Crystal record: Li2AuIn (Imm2)

The starting structure is that of LiIn (Fd-3m), with 1/2 of the In replaced by Au in one ordered arrangement.

PBE: plane-wave DFT (GPAW), gave the structure
PET-OMAD-S: machine-learned potential, relaxed for itself

Computing times, on virtual CPUs of a shared server
Method | k-points | One run
PBE (GPAW) | 7×7×7 | 4 min on 8 CPUs
r2SCAN (VASP) | 7×7×7 | not given
PET-OMAD-S | n/a | under 1 s on 1 CPU
One run is the wall time to compute the 12-atom cell from scratch, at fixed geometry with those k-points, plus any analysis of its bands, orbitals and charges, which differs between methods.

The density of states is a broadened average over interpolated bands, and can be 20% or more from the value at the Fermi level itself.

data_Li2AuIn
_symmetry_space_group_name_H-M 'Imm2'
_symmetry_Int_Tables_number 44
_cell_length_a 4.562
_cell_length_b 13.852
_cell_length_c 6.789
_cell_angle_alpha 90
_cell_angle_beta 90
_cell_angle_gamma 90
loop_
_atom_site_label
_atom_site_fract_x
_atom_site_fract_y
_atom_site_fract_z
Li1 0 0 0.5303
Li2 0.5 0 0.293
Li3 0 0.3445 0.482
Li4 0 0.1754 0.7314
In1 0 0 0.9872
In2 0 0.1675 0.2591
Au1 0 0.5 0.2426
Au2 0 0.3271 0.0009

Property | PBE | PET-OMAD-S
Formation energy (eV/atom) | −0.465 | −0.456
Volume per atom (Å³) | 17.87 | 16.98
Bulk modulus (GPa) | n/a | 57
Density of states within 0.4 eV of E_F (states/eV per atom) | 0.31 | n/a

It has no band gap in PBE.

At 0 K, PET-OMAD-S finds no imaginary vibration at the zone centre.